Computed properties of Ge2Sb2Se3S2 (Cm)

Ge2Sb2Se3S2 was built from Ge2Sb2Te5 (Cm) by replacing Te by Se, then replacing 40% of the Se by S in an ordered pattern.

Structure relaxed by LDA in the program VASP. Also run on that structure: the hybrid HSE06 (VASP). Relaxed separately: the machine-learned potential MACE-MPA-0.

Computing times, on virtual CPUs of a shared server
Method | k-points | Work | Runs | Total CPU time
LDA (VASP) | 5×5×4 | 5 cells of 9 atoms, relaxed | 86 | 3.2 h
r2SCAN+rVV10 (VASP) | 5×5×4 | 5 cells of 9 atoms, fixed geometry | 26 | 88 min
HSE06 (VASP) | 3×3×2 | 5 cells of 9 atoms, fixed geometry | 10 | 1.8 h
MACE-MPA-0 | n/a | 5 cells of 9 atoms, relaxed, some with phonons | 231 | 1.3 min
This crystal was computed as one of a series. A total includes any relaxation, mostly from another method's geometry, and further runs for band edges, spin states, other properties or references, whose cells and meshes can differ.

The formation energy's elemental references include the S8 molecule.

The crystal is monoclinic (Cm). Its primitive cell in fractional coordinates:
a, b, c = 6.822, 6.822, 8.807 Å; α, β, γ = 131.04°, 131.04°, 47.95°
Ge 0.4869 0.4869 0.002
Ge 0.2845 0.2845 0.2022
Sb 0.111 0.111 0.4305
Sb 0.9118 0.9118 0.5979
S 0.3952 0.3952 0.5815
S 0.2113 0.2113 0.8048
Se 0.0015 0.0015 0.9999
Se 0.7944 0.7944 0.187
Se 0.6033 0.6033 0.3941

Ge has 2 S at 2.50 to 2.99 and 4 Se at 2.57 to 3.00 Å.

Band gap (eV): LDA gives 0.02, HSE06 gives 0.14
Formation energy (eV/atom): LDA gives −0.245, MACE-MPA-0 gives −0.201
Volume per atom (Å³): LDA gives 23.52, MACE-MPA-0 gives 27.11

At 0 K, MACE-MPA-0 finds it unstable, with imaginary vibration at the zone centre (down to 97i cm⁻¹).